ZrNi2Si3 (I4/mmm)

The starting structure is a calculated one, made by putting other elements into a structure from the Materials Project or the Crystallography Open Database and relaxing it with the learned potential PET-OMat.

How was it computed?
Structure relaxed by r2SCAN in the program VASP. Relaxed separately: PBEsol (Quantum ESPRESSO), the machine-learned potential MACE-MPA-0 and optPBE-vdW (VASP).

Computing times, on virtual CPUs of a shared AMD EPYC server
Method | k-points | One run
r2SCAN (VASP) | 8×8×8 | not given
PBEsol (Quantum ESPRESSO) | 8×8×8 | 5.5 min on 8 CPUs
optPBE-vdW (VASP) | 8×8×8 | not given
MACE-MPA-0 | n/a | under 1 s on 1 CPU
One run is the wall time to compute the 12-atom cell from scratch, at fixed geometry with those k-points, plus any analysis of its bands, orbitals and charges, which differs between methods.

The properties listed below are for a state with no moment on Ni. optPBE-vdW is a nonlocal van der Waals functional whose exchange was fitted to molecular dimers. The density of states is a broadened average over interpolated bands, and can be 20% or more from the value at the Fermi level itself.

Where are the atoms?
data_ZrNi2Si3
_symmetry_space_group_name_H-M 'I4/mmm'
_symmetry_Int_Tables_number 139
_cell_length_a 3.785
_cell_length_b 3.785
_cell_length_c 23.343
_cell_angle_alpha 90
_cell_angle_beta 90
_cell_angle_gamma 90
loop_
_atom_site_label
_atom_site_fract_x
_atom_site_fract_y
_atom_site_fract_z
Si1 0 0 0.3046
Si2 0 0.5 0.0504
Ni1 0 0.5 0.25
Ni2 0 0 0.4002
Zr1 0 0 0.1496

What does the calculation predict?
Property | r2SCAN | PBEsol | MACE-MPA-0 | optPBE-vdW
Formation energy (eV/atom) | −0.716 | −0.776 | −0.684 | −0.627
Volume per atom (Å³) | 13.93 | 13.79 | 14.42 | 14.38
Bulk modulus (GPa) | n/a | n/a | 142 | n/a
Density of states within 0.4 eV of E_F (states/eV per atom) | 0.36 | 0.38 | n/a | 0.40

It has no band gap in r2SCAN, and the states at the Fermi level are mainly Ni d and Zr d.

What is known of its stability?
At 0 K, MACE-MPA-0 finds no imaginary vibration in a supercell of 48 atoms.